Relaxed structures: FeCo5Zn2

In FeCo5Zn2, every Zn atom was replaced by Li, Mg or Cd. Each began in the structure of FeCo5Zn2, and the atoms and the lattice relaxed within its symmetry.

FeCo5Zn2 (I4/mmm), spin-polarized, relaxed in BEEF-vdW (VASP):
{"group": "I4/mmm", "cell": {"a": 4.025, "c": 11.661}, "sites": [["Co", "2b", 0, 0, 0.5], ["Co", "8g", 0, 0.5, 0.1168], ["Fe", "2a", 0, 0, 0], ["Zn", "4e", 0, 0, 0.25]]}

FeCo5Zn2 (I4/mmm), spin-polarized, relaxed in LDA (GPAW):
{"group": "I4/mmm", "cell": {"a": 3.868, "c": 11.428}, "sites": [["Co", "2b", 0, 0, 0.5], ["Co", "8g", 0, 0.5, 0.1191], ["Fe", "2a", 0, 0, 0], ["Zn", "4e", 0, 0, 0.25]]}

FeCo5Zn2 (I4/mmm), spin-polarized, relaxed in r2SCAN (VASP):
{"group": "I4/mmm", "cell": {"a": 3.981, "c": 11.642}, "sites": [["Co", "2b", 0, 0, 0.5], ["Co", "8g", 0, 0.5, 0.1159], ["Fe", "2a", 0, 0, 0], ["Zn", "4e", 0, 0, 0.25]]}

FeCo5Li2 (I4/mmm), spin-polarized, relaxed in LDA (GPAW):
{"group": "I4/mmm", "cell": {"a": 3.909, "c": 10.723}, "sites": [["Co", "2b", 0, 0, 0.5], ["Co", "8g", 0, 0.5, 0.1233], ["Fe", "2a", 0, 0, 0], ["Li", "4e", 0, 0, 0.2506]]}

FeCo5Mg2 (I4/mmm), spin-polarized, relaxed in LDA (GPAW):
{"group": "I4/mmm", "cell": {"a": 3.943, "c": 11.973}, "sites": [["Co", "2b", 0, 0, 0.5], ["Co", "8g", 0, 0.5, 0.1086], ["Fe", "2a", 0, 0, 0], ["Mg", "4e", 0, 0, 0.2502]]}

FeCo5Cd2 (I4/mmm), spin-polarized, relaxed in BEEF-vdW (VASP):
{"group": "I4/mmm", "cell": {"a": 4.094, "c": 12.943}, "sites": [["Cd", "4e", 0, 0, 0.2499], ["Co", "2b", 0, 0, 0.5], ["Co", "8g", 0, 0.5, 0.1025], ["Fe", "2a", 0, 0, 0]]}

FeCo5Cd2 (I4/mmm), spin-polarized, relaxed in LDA (GPAW):
{"group": "I4/mmm", "cell": {"a": 3.925, "c": 12.606}, "sites": [["Cd", "4e", 0, 0, 0.2501], ["Co", "2b", 0, 0, 0.5], ["Co", "8g", 0, 0.5, 0.1041], ["Fe", "2a", 0, 0, 0]]}

FeCo5Cd2 (I4/mmm), spin-polarized, relaxed in r2SCAN (VASP):
{"group": "I4/mmm", "cell": {"a": 4.056, "c": 12.805}, "sites": [["Cd", "4e", 0, 0, 0.2498], ["Co", "2b", 0, 0, 0.5], ["Co", "8g", 0, 0.5, 0.1033], ["Fe", "2a", 0, 0, 0]]}

FeCo5Li2 (I4/mmm), held on the lattice of FeCo5Zn2, spin-polarized, relaxed in PBEsol (VASP):
{"group": "I4/mmm", "cell": {"a": 3.932, "c": 11.466}, "sites": [["Co", "2b", 0, 0, 0.5], ["Co", "8g", 0, 0.5, 0.1164], ["Fe", "2a", 0, 0, 0], ["Li", "4e", 0, 0, 0.2505]]}

FeCo5Li2 (I4/mmm), held on the lattice of FeCo5Zn2, spin-polarized, relaxed in LDA (GPAW):
{"group": "I4/mmm", "cell": {"a": 3.868, "c": 11.431}, "sites": [["Co", "2b", 0, 0, 0.5], ["Co", "8g", 0, 0.5, 0.1179], ["Fe", "2a", 0, 0, 0], ["Li", "4e", 0, 0, 0.2504]]}
